Relaxed structures: ScVO4

In ScVO4, one V atom in 4 was replaced by Ni, Te or Pt. All runs used one cell of 24 atoms, in which the atoms and the lattice relaxed.

ScVO4 (started in I41/a), relaxed in HISS:
{"group": "C2/c", "cell": {"a": 6.817, "b": 10.59, "c": 4.821, "beta": 134.97}, "sites": [["O", "8f", 0.1588, 0.2936, 0.1493], ["O", "8f", 0.2403, 0.0436, 0.3312], ["Sc", "4e", 0, 0.125, 0.75], ["V", "4e", 0, 0.3752, 0.25]]}

Ni substituting for V in ScVO4 (I41/a), 1 in 4, spin-polarized, relaxed in r2SCAN:
24
Lattice="-2.4775 2.4447 -5.2991 2.4775 -2.4447 -5.2991 -4.8324 -4.7668 0" pbc="T T T"
Sc -4.839 -4.759 -10.575
V -2.42 -2.386 -10.534
O -1.191 -0.806 -8.864
O -3.763 -3.93 -8.738
Sc -4.863 -2.353 -7.901
O -3.137 -6.107 -7.147
O -1.634 -3.488 -7.147
O -3.193 -1.21 -7.08
O -1.7 1.271 -7.08
O -0.718 -1.222 -6.199
O -4.066 -3.505 -6.097
Sc -2.41 -2.391 -5.276
V -4.828 -4.765 -5.235
O -3.531 -5.594 -4.43
O -1.24 -4 -4.43
O -3.592 -0.782 -4.435
O -1.302 0.843 -4.435
O -1.225 -1.578 -3.565
O -3.485 -3.22 -3.439
Ni -4.863 -2.353 -2.767
V 0.031 -2.414 -2.702
Sc -2.447 0.031 -2.706
O -1.698 -1.162 -0.9
O -3.183 -3.645 -0.797

Ni substituting for V in ScVO4 (I41/a), 1 in 4, spin-polarized, relaxed in PBEsol:
24
Lattice="-2.441 2.4277 -5.2769 2.441 -2.4277 -5.2769 -4.8303 -4.8038 0" pbc="T T T"
V -2.412 -2.403 -10.533
O -1.174 -0.788 -8.833
O -3.78 -4.002 -8.675
Sc -4.843 -2.389 -7.849
O -3.184 -6.15 -7.112
O -1.62 -3.483 -7.112
O -3.195 -1.234 -7.041
O -1.661 1.26 -7.041
O -0.752 -1.249 -6.186
O -4.049 -3.516 -6.073
Sc -2.4 -2.41 -5.28
Sc 2.426 -2.42 -5.28
V -0.003 0.001 -5.256
O -3.555 -5.589 -4.395
O -1.25 -4.044 -4.395
O -3.565 -0.785 -4.433
O -1.291 0.811 -4.433
O -1.241 -1.614 -3.556
O -3.466 -3.204 -3.398
Ni -4.843 -2.389 -2.695
V 0.013 -2.415 -2.671
Sc -2.428 0.013 -2.69
O -1.663 -1.153 -0.91
O -3.196 -3.69 -0.797

Ni substituting for V in ScVO4 (I41/a), 1 in 4, spin-polarized, relaxed in r2SCAN+rVV10 (doubtful: this method may have relaxed the cell to another structure than the given one):
24
Lattice="-2.5674 2.4772 -5.2252 2.5674 -2.4772 -5.2252 -4.7404 -4.5592 0" pbc="T T T"
Sc -4.743 -4.541 -10.426
V -2.392 -2.285 -10.276
O -3.648 -3.642 -8.691
O -1.173 -0.861 -8.741
Sc -4.839 -2.181 -7.799
O -2.978 -5.882 -7.027
O -1.565 -3.434 -7.027
O -3.167 -1.078 -6.985
O -1.77 1.276 -6.985
O -0.679 -1.163 -6.071
O -4.019 -3.374 -6.041
Sc -2.367 -2.298 -5.2
V -4.719 -4.554 -5.051
O -3.413 -5.517 -4.346
O -1.13 -3.799 -4.346
O -3.649 -0.795 -4.32
O -1.288 0.992 -4.32
O -3.462 -3.197 -3.466
O -1.197 -1.419 -3.515
Ni -4.839 -2.181 -2.935
V 0.099 -2.378 -2.766
Sc -2.469 0.099 -2.632
O -3.092 -3.465 -0.816
O -1.691 -1.117 -0.846

Te substituting for V in ScVO4 (I41/a), 1 in 4, spin-polarized, relaxed in r2SCAN:
24
Lattice="-2.2486 2.3626 -5.2614 2.2486 -2.3626 -5.2614 -5.0688 -5.2961 0" pbc="T T T"
Sc -0.004 -0.022 -10.484
O -3.849 -4.43 -8.807
O -1.273 -0.848 -8.674
V -2.391 -0.143 -7.609
Te -2.677 -5.153 -7.531
O -3.785 -6.592 -7.022
O -1.569 -3.715 -7.022
O -3.499 -1.456 -6.946
O -1.284 1.171 -6.946
O -3.876 -4.104 -6.255
O -1.09 -1.341 -6.122
V -0.07 -0.043 -5.461
Sc -2.53 -2.626 -5.223
O -3.898 -6.022 -4.449
O -1.457 -4.284 -4.449
O -3.567 -0.98 -4.401
O -1.216 0.694 -4.401
O -3.754 -3.514 -3.545
O -1.261 -1.8 -3.413
Sc -2.677 -5.153 -2.766
Sc -2.391 -0.143 -2.692
O -3.728 -3.841 -0.993
O -1.445 -1.307 -0.861
V -2.464 -2.605 -0.2

Te substituting for V in ScVO4 (I41/a), 1 in 4, spin-polarized, relaxed in PBEsol:
24
Lattice="-2.2316 2.3445 -5.223 2.2316 -2.3445 -5.223 -5.0823 -5.305 0" pbc="T T T"
Sc -0.015 -0.025 -10.4
O -3.88 -4.432 -8.762
O -1.252 -0.833 -8.632
Te -2.696 -5.151 -7.481
V -2.386 -0.154 -7.543
O -3.83 -6.589 -6.946
O -1.562 -3.713 -6.946
O -3.513 -1.476 -6.882
O -1.259 1.168 -6.882
O -3.894 -4.089 -6.207
O -1.108 -1.338 -6.096
V -0.075 -0.037 -5.444
Sc -2.527 -2.627 -5.177
O -3.933 -6.007 -4.413
O -1.459 -4.295 -4.413
O -3.576 -0.985 -4.356
O -1.196 0.677 -4.356
O -3.743 -3.526 -3.539
O -1.289 -1.819 -3.409
Sc -2.696 -5.151 -2.719
Sc -2.386 -0.154 -2.671
O -3.729 -3.868 -0.984
O -1.433 -1.315 -0.873
V -2.466 -2.615 -0.221

Te substituting for V in ScVO4 (I41/a), 1 in 4, spin-polarized, relaxed in r2SCAN+rVV10:
24
Lattice="-2.2413 2.3544 -5.2348 2.2413 -2.3544 -5.2348 -5.0647 -5.2895 0" pbc="T T T"
Sc -0.005 -0.022 -10.427
O -3.846 -4.423 -8.77
O -1.269 -0.843 -8.641
V -2.387 -0.145 -7.571
Te -2.678 -5.144 -7.494
O -3.792 -6.574 -6.979
O -1.564 -3.714 -6.979
O -3.497 -1.459 -6.91
O -1.276 1.169 -6.91
O -3.872 -4.091 -6.223
O -1.095 -1.337 -6.1
V -0.07 -0.042 -5.438
Sc -2.528 -2.623 -5.192
O -3.898 -6.01 -4.42
O -1.458 -4.279 -4.42
O -3.562 -0.979 -4.371
O -1.211 0.689 -4.371
O -3.751 -3.511 -3.535
O -1.264 -1.801 -3.406
Sc -2.678 -5.144 -2.744
Sc -2.387 -0.145 -2.677
O -3.725 -3.844 -0.988
O -1.437 -1.307 -0.865
V -2.463 -2.603 -0.203

Pt substituting for V in ScVO4 (I41/a), 1 in 4, spin-polarized, relaxed in r2SCAN:
24
Lattice="-2.2624 2.3793 -5.2558 2.2624 -2.3793 -5.2558 -5.0337 -5.2736 0" pbc="T T T"
O -3.872 -4.399 -8.799
O -1.252 -0.842 -8.672
V -2.39 -0.129 -7.641
Pt -2.644 -5.145 -7.499
O -3.659 -6.717 -7.045
O -1.629 -3.573 -7.045
O -3.435 -1.44 -6.938
O -1.344 1.183 -6.938
O -3.937 -4.088 -6.245
O -1.019 -1.317 -6.091
V -0.083 -0.013 -5.427
Sc -2.752 -7.623 -5.244
Sc -2.536 -2.667 -5.244
O -3.903 -5.999 -4.458
O -1.385 -4.29 -4.458
O -3.583 -0.983 -4.408
O -1.196 0.725 -4.408
O -3.678 -3.511 -3.543
O -1.265 -1.795 -3.416
Sc -2.644 -5.145 -2.718
Sc -2.39 -0.129 -2.65
O -3.613 -3.822 -0.99
O -1.498 -1.32 -0.836
V -2.434 -2.624 -0.171

Pt substituting for V in ScVO4 (I41/a), 1 in 4, spin-polarized, relaxed in PBEsol:
24
Lattice="-2.2432 2.3608 -5.2169 2.2432 -2.3608 -5.2169 -5.045 -5.284 0" pbc="T T T"
O -3.896 -4.413 -8.733
O -1.252 -0.837 -8.616
V -2.383 -0.141 -7.565
Pt -2.662 -5.143 -7.427
O -1.629 -3.574 -6.999
O 1.35 -1.429 -6.999
O -3.453 -1.457 -6.877
O -1.313 1.176 -6.877
O -3.935 -4.084 -6.194
O -1.046 -1.318 -6.06
V -0.096 -0.007 -5.406
Sc -2.784 -7.607 -5.198
Sc -2.54 -2.68 -5.198
O -3.927 -5.99 -4.425
O -1.397 -4.297 -4.425
O -3.566 -0.996 -4.365
O -1.199 0.715 -4.365
O -3.671 -3.513 -3.516
O -1.27 -1.805 -3.399
Sc -2.662 -5.143 -2.697
Sc -2.383 -0.141 -2.633
O -3.632 -3.842 -0.977
O -1.477 -1.324 -0.843
V -2.426 -2.635 -0.19

Pt substituting for V in ScVO4 (I41/a), 1 in 4, spin-polarized, relaxed in r2SCAN+rVV10:
24
Lattice="-2.2543 2.3709 -5.229 2.2543 -2.3709 -5.229 -5.0286 -5.2673 0" pbc="T T T"
Sc -5.01 -5.24 -10.442
O -3.867 -4.394 -8.76
O -1.248 -0.838 -8.638
V -2.384 -0.131 -7.601
Pt -2.644 -5.136 -7.46
O -1.62 -3.575 -7.001
O 1.36 -1.43 -7.001
O -3.434 -1.443 -6.902
O -1.334 1.18 -6.902
O -3.932 -4.076 -6.212
O -1.027 -1.313 -6.068
V -0.082 -0.012 -5.404
Sc -2.533 -2.661 -5.213
O -3.901 -5.987 -4.429
O -1.387 -4.285 -4.429
O -3.575 -0.982 -4.378
O -1.194 0.719 -4.378
O -3.676 -3.507 -3.531
O -1.266 -1.796 -3.409
Sc -2.644 -5.136 -2.702
Sc -2.384 -0.131 -2.639
O -3.61 -3.825 -0.983
O -1.487 -1.32 -0.839
V -2.432 -2.621 -0.175

Pt substituting for V in ScVO4 (I41/a), 1 in 4, spin-polarized, relaxed in HISS:
24
Lattice="-2.2503 2.3709 -5.2409 2.2503 -2.3709 -5.2409 -4.9817 -5.2312 0" pbc="T T T"
Sc -4.953 -5.196 -10.474
O -3.826 -4.374 -8.769
O -1.251 -0.833 -8.624
V -2.371 -0.122 -7.622
Pt -2.611 -5.109 -7.493
O -3.598 -6.657 -7.03
O -1.624 -3.561 -7.03
O -3.396 -1.415 -6.916
O -1.345 1.17 -6.916
O -3.891 -4.086 -6.239
O -0.991 -1.308 -6.058
V -0.079 -0.02 -5.404
Sc -2.519 -2.651 -5.233
O -3.867 -5.957 -4.454
O -1.355 -4.26 -4.454
O -3.562 -0.957 -4.409
O -1.179 0.712 -4.409
O -3.646 -3.473 -3.528
O -1.24 -1.782 -3.383
Sc -2.611 -5.109 -2.724
Sc -2.371 -0.122 -2.634
O -3.582 -3.761 -0.998
O -1.5 -1.308 -0.817
V -2.412 -2.596 -0.163

Pt substituting for V in ScVO4 (I41/a), 1 in 4, spin-polarized, relaxed in HSE06:
24
Lattice="-2.257 2.3751 -5.2717 2.257 -2.3751 -5.2717 -5.0086 -5.252 0" pbc="T T T"
O -3.85 -4.384 -8.818
O -1.256 -0.843 -8.671
V -2.381 -0.125 -7.661
Pt -2.628 -5.127 -7.53
O -3.622 -6.693 -7.074
O -1.634 -3.56 -7.074
O -3.415 -1.426 -6.956
O -1.346 1.176 -6.956
O -3.914 -4.093 -6.273
O -1 -1.317 -6.092
V -0.082 -0.018 -5.439
Sc -2.722 -7.589 -5.273
Sc -2.534 -2.664 -5.273
O -3.886 -5.982 -4.484
O -1.37 -4.271 -4.484
O -3.575 -0.972 -4.436
O -1.186 0.721 -4.436
O -3.663 -3.494 -3.547
O -1.249 -1.783 -3.4
Sc -2.628 -5.127 -2.734
Sc -2.381 -0.125 -2.649
O -3.599 -3.785 -1.001
O -1.504 -1.309 -0.82
V -2.423 -2.608 -0.167
